Relaxed structures: Pb4HgS5

In Pb4HgS5, every Pb atom was replaced by Mg, Cd or Sn. Each began in the structure of Pb4HgS5, and the atoms and the lattice relaxed within its symmetry.

Mg4HgS5 (R-3m), unstable to distortion according to a learned potential, relaxed in PBEsol (VASP):
{"group": "R-3m", "cell": {"a": 3.71, "c": 45.501}, "sites": [["Hg", "3a", 0, 0, 0], ["Mg", "6c", 0, 0, 0.1993], ["Mg", "6c", 0, 0, 0.4022], ["S", "3b", 0, 0, 0.5], ["S", "6c", 0, 0, 0.1015], ["S", "6c", 0, 0, 0.2966]]}

Cd4HgS5 (R-3m), unstable to distortion according to a learned potential, relaxed in PBEsol (VASP):
{"group": "R-3m", "cell": {"a": 3.831, "c": 46.981}, "sites": [["Cd", "6c", 0, 0, 0.1998], ["Cd", "6c", 0, 0, 0.4005], ["Hg", "3a", 0, 0, 0], ["S", "3b", 0, 0, 0.5], ["S", "6c", 0, 0, 0.1004], ["S", "6c", 0, 0, 0.299]]}

Sn4HgS5 (R-3m), unstable to distortion according to a learned potential, relaxed in PBEsol (VASP):
{"group": "R-3m", "cell": {"a": 4.05, "c": 48.596}, "sites": [["Hg", "3a", 0, 0, 0], ["S", "3b", 0, 0, 0.5], ["S", "6c", 0, 0, 0.0985], ["S", "6c", 0, 0, 0.3021], ["Sn", "6c", 0, 0, 0.2009], ["Sn", "6c", 0, 0, 0.3974]]}

Cd4HgS5 (R-3m), held on the lattice of Pb4HgS5, relaxed in r2SCAN (VASP):
{"group": "R-3m", "cell": {"a": 4.174, "c": 50.584}, "sites": [["Cd", "6c", 0, 0, 0.1998], ["Cd", "6c", 0, 0, 0.4006], ["Hg", "3a", 0, 0, 0], ["S", "3b", 0, 0, 0.5], ["S", "6c", 0, 0, 0.1005], ["S", "6c", 0, 0, 0.2985]]}

Cd4HgS5 (R-3m), held on the lattice of Pb4HgS5, relaxed in PBEsol (VASP):
{"group": "R-3m", "cell": {"a": 4.127, "c": 49.902}, "sites": [["Cd", "6c", 0, 0, 0.1999], ["Cd", "6c", 0, 0, 0.4004], ["Hg", "3a", 0, 0, 0], ["S", "3b", 0, 0, 0.5], ["S", "6c", 0, 0, 0.1006], ["S", "6c", 0, 0, 0.2986]]}
